Relaxed structures: Sc4InN5

Biaxial strain was applied to Sc4InN5 in the (0001) plane. Positive strain is tensile. Indices refer to the conventional cell of the ordered crystal (R-3m). On the cubic axes of the simpler crystal in which Sc and In aren't told apart, (0001) is of the type {111}. The atoms and the rest of the lattice relaxed, so that the only stress is the imposed one.

Sc4InN5 (R-3m), -1.5% biaxial strain in the (0001) plane, relaxed in PBEsol (VASP):
{"group": "R-3m", "cell": {"a": 3.15, "c": 39.141}, "sites": [["In", "3a", 0, 0, 0], ["N", "3b", 0, 0, 0.5], ["N", "6c", 0, 0, 0.1005], ["N", "6c", 0, 0, 0.2979], ["Sc", "6c", 0, 0, 0.1997], ["Sc", "6c", 0, 0, 0.4007]]}

Sc4InN5 (R-3m), -0.75% biaxial strain in the (0001) plane, relaxed in PBEsol (VASP):
{"group": "R-3m", "cell": {"a": 3.174, "c": 38.994}, "sites": [["In", "3a", 0, 0, 0], ["N", "3b", 0, 0, 0.5], ["N", "6c", 0, 0, 0.1005], ["N", "6c", 0, 0, 0.2979], ["Sc", "6c", 0, 0, 0.1997], ["Sc", "6c", 0, 0, 0.4006]]}

Sc4InN5 (R-3m), +0.75% biaxial strain in the (0001) plane, relaxed in PBEsol (VASP):
{"group": "R-3m", "cell": {"a": 3.222, "c": 38.703}, "sites": [["In", "3a", 0, 0, 0], ["N", "3b", 0, 0, 0.5], ["N", "6c", 0, 0, 0.1005], ["N", "6c", 0, 0, 0.298], ["Sc", "6c", 0, 0, 0.1998], ["Sc", "6c", 0, 0, 0.4006]]}

Sc4InN5 (R-3m), +1.5% biaxial strain in the (0001) plane, relaxed in PBEsol (VASP):
{"group": "R-3m", "cell": {"a": 3.246, "c": 38.559}, "sites": [["In", "3a", 0, 0, 0], ["N", "3b", 0, 0, 0.5], ["N", "6c", 0, 0, 0.1004], ["N", "6c", 0, 0, 0.298], ["Sc", "6c", 0, 0, 0.1998], ["Sc", "6c", 0, 0, 0.4005]]}

Sc4InN5 (R-3m), +1.5% biaxial strain in the (0001) plane, other dimensions held, relaxed in PBEsol (VASP):
{"group": "R-3m", "cell": {"a": 3.246, "c": 38.853}, "sites": [["In", "3a", 0, 0, 0], ["N", "3b", 0, 0, 0.5], ["N", "6c", 0, 0, 0.1005], ["N", "6c", 0, 0, 0.298], ["Sc", "6c", 0, 0, 0.1998], ["Sc", "6c", 0, 0, 0.4005]]}
